Relaxed structures: BN

Biaxial strain was applied to BN in the (111) plane. Positive strain is tensile. The atoms and the rest of the lattice relaxed, so that the only stress is the imposed one.

BN (F-43m), -2% biaxial strain in the (111) plane, relaxed in PBEsol (VASP):
{"group": "R3m", "cell": {"a": 2.5, "c": 6.27}, "sites": [["B", "3a", 0, 0, 0.9997], ["N", "3a", 0, 0, 0.7503]]}

BN (F-43m), -2% biaxial strain in the (111) plane, relaxed in LDA (SIESTA):
{"group": "R3m", "cell": {"a": 2.491, "c": 6.247}, "sites": [["B", "3a", 0, 0, 0.9996], ["N", "3a", 0, 0, 0.7504]]}

BN (F-43m), -1% biaxial strain in the (111) plane, relaxed in PBEsol (VASP):
{"group": "R3m", "cell": {"a": 2.526, "c": 6.259}, "sites": [["B", "3a", 0, 0, 0.0001], ["N", "3a", 0, 0, 0.2499]]}

BN (F-43m), -1% biaxial strain in the (111) plane, relaxed in LDA (SIESTA):
{"group": "R3m", "cell": {"a": 2.517, "c": 6.237}, "sites": [["B", "3a", 0, 0, 0.9998], ["N", "3a", 0, 0, 0.7502]]}

BN (F-43m), +1% biaxial strain in the (111) plane, relaxed in PBEsol (VASP):
{"group": "R3m", "cell": {"a": 2.577, "c": 6.238}, "sites": [["B", "3a", 0, 0, 0.0001], ["N", "3a", 0, 0, 0.7499]]}

BN (F-43m), +1% biaxial strain in the (111) plane, relaxed in LDA (SIESTA):
{"group": "R3m", "cell": {"a": 2.568, "c": 6.218}, "sites": [["B", "3a", 0, 0, 0.0001], ["N", "3a", 0, 0, 0.7499]]}

BN (F-43m), +2% biaxial strain in the (111) plane, relaxed in PBEsol (VASP):
{"group": "R3m", "cell": {"a": 2.602, "c": 6.228}, "sites": [["B", "3a", 0, 0, 0.9998], ["N", "3a", 0, 0, 0.2502]]}

BN (F-43m), +2% biaxial strain in the (111) plane, relaxed in LDA (Quantum ESPRESSO):
{"group": "R3m", "cell": {"a": 2.585, "c": 6.189}, "sites": [["B", "3a", 0, 0, 0.0002], ["N", "3a", 0, 0, 0.7498]]}

BN (F-43m), +2% biaxial strain in the (111) plane, other dimensions held, relaxed in PBEsol (VASP):
{"group": "R3m", "cell": {"a": 2.602, "c": 6.249}, "sites": [["B", "3a", 0, 0, 0.9999], ["N", "3a", 0, 0, 0.2501]]}

BN (F-43m), +2% biaxial strain in the (111) plane, other dimensions held, relaxed in LDA (SIESTA):
{"group": "R3m", "cell": {"a": 2.593, "c": 6.227}, "sites": [["B", "3a", 0, 0, 0.9998], ["N", "3a", 0, 0, 0.2502]]}
